Relaxed structures: SrN2

In SrN2, every Sr atom was replaced by Ca or Ba. Each began in the structure of SrN2, and the atoms and the lattice relaxed within its symmetry.

SrN2 (I4/mmm), relaxed in GAM (VASP):
{"group": "I4/mmm", "cell": {"a": 3.89, "c": 6.346}, "sites": [["N", "4e", 0, 0, 0.402], ["Sr", "2a", 0, 0, 0]]}

SrN2 (I4/mmm), relaxed in rVV10 (VASP):
{"group": "I4/mmm", "cell": {"a": 3.835, "c": 6.315}, "sites": [["N", "4e", 0, 0, 0.4005], ["Sr", "2a", 0, 0, 0]]}

SrN2 (I4/mmm), relaxed in r2SCAN+D3(BJ) (our DFT code):
{"group": "I4/mmm", "cell": {"a": 3.784, "c": 6.254}, "sites": [["N", "4e", 0, 0, 0.4006], ["Sr", "2a", 0, 0, 0]]}

SrN2 (I4/mmm), relaxed in HSE06 (our DFT code):
{"group": "I4/mmm", "cell": {"a": 3.825, "c": 6.226}, "sites": [["N", "4e", 0, 0, 0.4014], ["Sr", "2a", 0, 0, 0]]}

SrN2 (I4/mmm), relaxed in HSE12 (our DFT code):
{"group": "I4/mmm", "cell": {"a": 3.818, "c": 6.212}, "sites": [["N", "4e", 0, 0, 0.4016], ["Sr", "2a", 0, 0, 0]]}

SrN2 (I4/mmm), relaxed in vdW-DF-C09 (SIESTA):
{"group": "I4/mmm", "cell": {"a": 3.753, "c": 6.274}, "sites": [["N", "4e", 0, 0, 0.3978], ["Sr", "2a", 0, 0, 0]]}

CaN2 (I4/mmm), relaxed in r2SCAN (our DFT code):
{"group": "I4/mmm", "cell": {"a": 3.572, "c": 5.947}, "sites": [["Ca", "2a", 0, 0, 0], ["N", "4e", 0, 0, 0.3952]]}

CaN2 (I4/mmm), relaxed in GAM (VASP):
{"group": "I4/mmm", "cell": {"a": 3.656, "c": 6.006}, "sites": [["Ca", "2a", 0, 0, 0], ["N", "4e", 0, 0, 0.3962]]}

CaN2 (I4/mmm), relaxed in r2SCAN+D3(BJ) (our DFT code):
{"group": "I4/mmm", "cell": {"a": 3.549, "c": 5.929}, "sites": [["Ca", "2a", 0, 0, 0], ["N", "4e", 0, 0, 0.3949]]}

CaN2 (I4/mmm), relaxed in HSE06 (our DFT code):
{"group": "I4/mmm", "cell": {"a": 3.596, "c": 5.909}, "sites": [["Ca", "2a", 0, 0, 0], ["N", "4e", 0, 0, 0.3957]]}

CaN2 (I4/mmm), relaxed in HSE12 (our DFT code):
{"group": "I4/mmm", "cell": {"a": 3.59, "c": 5.896}, "sites": [["Ca", "2a", 0, 0, 0], ["N", "4e", 0, 0, 0.3958]]}

CaN2 (I4/mmm), relaxed in vdW-DF-C09 (SIESTA):
{"group": "I4/mmm", "cell": {"a": 3.531, "c": 5.954}, "sites": [["Ca", "2a", 0, 0, 0], ["N", "4e", 0, 0, 0.3923]]}

BaN2 (I4/mmm), relaxed in GAM (VASP):
{"group": "I4/mmm", "cell": {"a": 4.178, "c": 6.697}, "sites": [["Ba", "2a", 0, 0, 0], ["N", "4e", 0, 0, 0.4082]]}

BaN2 (I4/mmm), relaxed in rVV10 (VASP):
{"group": "I4/mmm", "cell": {"a": 4.101, "c": 6.648}, "sites": [["Ba", "2a", 0, 0, 0], ["N", "4e", 0, 0, 0.4066]]}

BaN2 (I4/mmm), relaxed in r2SCAN+D3(BJ) (our DFT code):
{"group": "I4/mmm", "cell": {"a": 4.065, "c": 6.601}, "sites": [["Ba", "2a", 0, 0, 0], ["N", "4e", 0, 0, 0.4071]]}

BaN2 (I4/mmm), relaxed in HSE06 (our DFT code):
{"group": "I4/mmm", "cell": {"a": 4.102, "c": 6.571}, "sites": [["Ba", "2a", 0, 0, 0], ["N", "4e", 0, 0, 0.4078]]}

BaN2 (I4/mmm), relaxed in HSE12 (our DFT code):
{"group": "I4/mmm", "cell": {"a": 4.097, "c": 6.559}, "sites": [["Ba", "2a", 0, 0, 0], ["N", "4e", 0, 0, 0.4081]]}

BaN2 (I4/mmm), relaxed in vdW-DF-C09 (SIESTA):
{"group": "I4/mmm", "cell": {"a": 4.011, "c": 6.606}, "sites": [["Ba", "2a", 0, 0, 0], ["N", "4e", 0, 0, 0.4038]]}

CaN2 (I4/mmm), held on the lattice of SrN2, relaxed in r2SCAN (our DFT code):
{"group": "I4/mmm", "cell": {"a": 3.807, "c": 6.272}, "sites": [["Ca", "2a", 0, 0, 0], ["N", "4e", 0, 0, 0.4001]]}

CaN2 (I4/mmm), held on the lattice of SrN2, relaxed in PBEsol (our DFT code):
{"group": "I4/mmm", "cell": {"a": 3.77, "c": 6.214}, "sites": [["Ca", "2a", 0, 0, 0], ["N", "4e", 0, 0, 0.3991]]}

CaN2 (I4/mmm), held on the lattice of SrN2, relaxed in GAM (VASP):
{"group": "I4/mmm", "cell": {"a": 3.89, "c": 6.347}, "sites": [["Ca", "2a", 0, 0, 0], ["N", "4e", 0, 0, 0.4015]]}

CaN2 (I4/mmm), held on the lattice of SrN2, relaxed in r2SCAN+D3(BJ) (our DFT code):
{"group": "I4/mmm", "cell": {"a": 3.784, "c": 6.253}, "sites": [["Ca", "2a", 0, 0, 0], ["N", "4e", 0, 0, 0.3998]]}

CaN2 (I4/mmm), held on the lattice of SrN2, relaxed in HSE06 (our DFT code):
{"group": "I4/mmm", "cell": {"a": 3.825, "c": 6.227}, "sites": [["Ca", "2a", 0, 0, 0], ["N", "4e", 0, 0, 0.4006]]}

CaN2 (I4/mmm), held on the lattice of SrN2, relaxed in HSE12 (our DFT code):
{"group": "I4/mmm", "cell": {"a": 3.818, "c": 6.212}, "sites": [["Ca", "2a", 0, 0, 0], ["N", "4e", 0, 0, 0.4007]]}

CaN2 (I4/mmm), held on the lattice of SrN2, relaxed in vdW-DF-C09 (SIESTA):
{"group": "I4/mmm", "cell": {"a": 3.753, "c": 6.275}, "sites": [["Ca", "2a", 0, 0, 0], ["N", "4e", 0, 0, 0.3969]]}
